Relaxed structures: TaSn2S3Se3

One point defect at a time was put into TaSn2S3Se3: S-on-Se antisite (site 1 of 3); Se-on-Sn antisite (site 2 of 2); Ta vacancy. The perfect cell has 36 atoms. Its lattice was held, and the atoms relaxed.

A neutral S-on-Se antisite (site 1 of 3) in TaSn2S3Se3 (P3m1), 36-atom cell, relaxed in r2SCAN+D3(BJ):
{"group": "P3m1", "cell": {"a": 7.282, "c": 18.248}, "sites": [["S", "1a", 0, 0, 0.2485], ["S", "1a", 0, 0, 0.9276], ["S", "1c", "2/3", "1/3", 0.0885], ["S", "1c", "2/3", "1/3", 0.7501], ["S", "3d", 0.1663, 0.3325, 0.7503], ["S", "3d", 0.1666, 0.3333, 0.0889], ["S", "3d", 0.5, 0.0001, 0.2484], ["Se", "1a", 0, 0, 0.5799], ["Se", "1c", "2/3", "1/3", 0.4105], ["Se", "3d", 0.0005, 0.5002, 0.5801], ["Se", "3d", 0.0006, 0.5003, 0.9188], ["Se", "3d", 0.1667, 0.3334, 0.4105], ["Sn", "1b", "1/3", "2/3", 0.0083], ["Sn", "1b", "1/3", "2/3", 0.6698], ["Sn", "3d", 0.3319, 0.1659, 0.0079], ["Sn", "3d", 0.3332, 0.1666, 0.6692], ["Ta", "1b", "1/3", "2/3", 0.3236], ["Ta", "3d", 0.3334, 0.1667, 0.3236]]}

A neutral S-on-Se antisite (site 1 of 3) in TaSn2S3Se3 (P3m1), 36-atom cell, relaxed in rVV10:
{"group": "P3m1", "cell": {"a": 7.43, "c": 18.085}, "sites": [["S", "1a", 0, 0, 0.2471], ["S", "1a", 0, 0, 0.9247], ["S", "1c", "2/3", "1/3", 0.0906], ["S", "1c", "2/3", "1/3", 0.7535], ["S", "3d", 0.166, 0.332, 0.7538], ["S", "3d", 0.1664, 0.3327, 0.0911], ["S", "3d", 0.5, 0.0001, 0.2471], ["Se", "1a", 0, 0, 0.5774], ["Se", "1c", "2/3", "1/3", 0.412], ["Se", "3d", 0.0008, 0.5004, 0.5778], ["Se", "3d", 0.0014, 0.5007, 0.9153], ["Se", "3d", 0.1667, 0.3334, 0.412], ["Sn", "1b", "1/3", "2/3", 0.0084], ["Sn", "1b", "1/3", "2/3", 0.671], ["Sn", "3d", 0.3319, 0.1659, 0.0073], ["Sn", "3d", 0.3332, 0.1666, 0.6701], ["Ta", "1b", "1/3", "2/3", 0.3229], ["Ta", "3d", 0.3332, 0.1666, 0.323]]}

A neutral Se-on-Sn antisite (site 2 of 2) in TaSn2S3Se3 (P3m1), 36-atom cell, relaxed in r2SCAN+D3(BJ):
{"group": "P3m1", "cell": {"a": 7.282, "c": 18.248}, "sites": [["S", "1b", "1/3", "2/3", 0.0895], ["S", "1b", "1/3", "2/3", 0.7497], ["S", "1c", "2/3", "1/3", 0.2491], ["S", "3d", 0.1668, 0.3336, 0.2489], ["S", "3d", 0.3305, 0.1653, 0.7496], ["S", "3d", 0.3334, 0.1667, 0.0895], ["Se", "1a", 0, 0, 0.662], ["Se", "1b", "1/3", "2/3", 0.4113], ["Se", "1c", "2/3", "1/3", 0.5805], ["Se", "1c", "2/3", "1/3", 0.9192], ["Se", "3d", 0.1655, 0.3311, 0.5797], ["Se", "3d", 0.1666, 0.3332, 0.9194], ["Se", "3d", 0.3332, 0.1666, 0.4108], ["Sn", "1a", 0, 0, 0.0086], ["Sn", "3d", 0, 0.5, 0.0085], ["Sn", "3d", 0.5019, 0.0038, 0.6715], ["Ta", "1a", 0, 0, 0.3239], ["Ta", "3d", 0.5001, 0.0001, 0.3241]]}

A neutral Se-on-Sn antisite (site 2 of 2) in TaSn2S3Se3 (P3m1), 36-atom cell, relaxed in rVV10:
{"group": "P3m1", "cell": {"a": 7.43, "c": 18.085}, "sites": [["S", "1b", "1/3", "2/3", 0.0918], ["S", "1b", "1/3", "2/3", 0.7534], ["S", "1c", "2/3", "1/3", 0.2471], ["S", "3d", 0.1669, 0.3337, 0.2477], ["S", "3d", 0.3295, 0.1648, 0.753], ["S", "3d", 0.3333, 0.1667, 0.0918], ["Se", "1a", 0, 0, 0.6617], ["Se", "1b", "1/3", "2/3", 0.4125], ["Se", "1c", "2/3", "1/3", 0.5785], ["Se", "1c", "2/3", "1/3", 0.9158], ["Se", "3d", 0.1659, 0.3319, 0.5771], ["Se", "3d", 0.1666, 0.3332, 0.9161], ["Se", "3d", 0.3331, 0.1666, 0.4124], ["Sn", "1a", 0, 0, 0.0083], ["Sn", "3d", 0, 0.5, 0.0082], ["Sn", "3d", 0.502, 0.004, 0.6728], ["Ta", "1a", 0, 0, 0.3227], ["Ta", "3d", 0.501, 0.002, 0.3236]]}

A neutral Ta vacancy in TaSn2S3Se3 (P3m1), 36-atom cell, relaxed in r2SCAN+D3(BJ):
{"group": "P3m1", "cell": {"a": 7.282, "c": 18.248}, "sites": [["S", "1a", 0, 0, 0.2483], ["S", "1c", "2/3", "1/3", 0.09], ["S", "1c", "2/3", "1/3", 0.7497], ["S", "3d", 0.1667, 0.3335, 0.0902], ["S", "3d", 0.1668, 0.3336, 0.75], ["S", "3d", 0.5061, 0.0121, 0.2541], ["Se", "1a", 0, 0, 0.5796], ["Se", "1a", 0, 0, 0.9203], ["Se", "1c", "2/3", "1/3", 0.4119], ["Se", "3d", 0.0004, 0.5002, 0.5797], ["Se", "3d", 0.0006, 0.5003, 0.9201], ["Se", "3d", 0.1569, 0.3138, 0.4074], ["Sn", "1b", "1/3", "2/3", 0.0093], ["Sn", "1b", "1/3", "2/3", 0.669], ["Sn", "3d", 0.333, 0.1665, 0.6688], ["Sn", "3d", 0.3337, 0.1668, 0.0091], ["Ta", "3d", 0.3385, 0.1692, 0.3202]]}

A neutral Ta vacancy in TaSn2S3Se3 (P3m1), 36-atom cell, relaxed in rVV10:
{"group": "P3m1", "cell": {"a": 7.43, "c": 18.085}, "sites": [["S", "1b", "1/3", "2/3", 0.0924], ["S", "1b", "1/3", "2/3", 0.7522], ["S", "1c", "2/3", "1/3", 0.2481], ["S", "3d", 0.1735, 0.3469, 0.2534], ["S", "3d", 0.3327, 0.1663, 0.0925], ["S", "3d", 0.3333, 0.1667, 0.7527], ["Se", "1b", "1/3", "2/3", 0.4145], ["Se", "1c", "2/3", "1/3", 0.5759], ["Se", "1c", "2/3", "1/3", 0.9171], ["Se", "3d", 0.1661, 0.3323, 0.5766], ["Se", "3d", 0.1666, 0.3332, 0.9167], ["Se", "3d", 0.3527, 0.1764, 0.4097], ["Sn", "1a", 0, 0, 0.0088], ["Sn", "1a", 0, 0, 0.6695], ["Sn", "3d", 0.0004, 0.5002, 0.009], ["Sn", "3d", 0.5002, 0.0004, 0.6687], ["Ta", "3d", 0.0057, 0.5029, 0.3201]]}
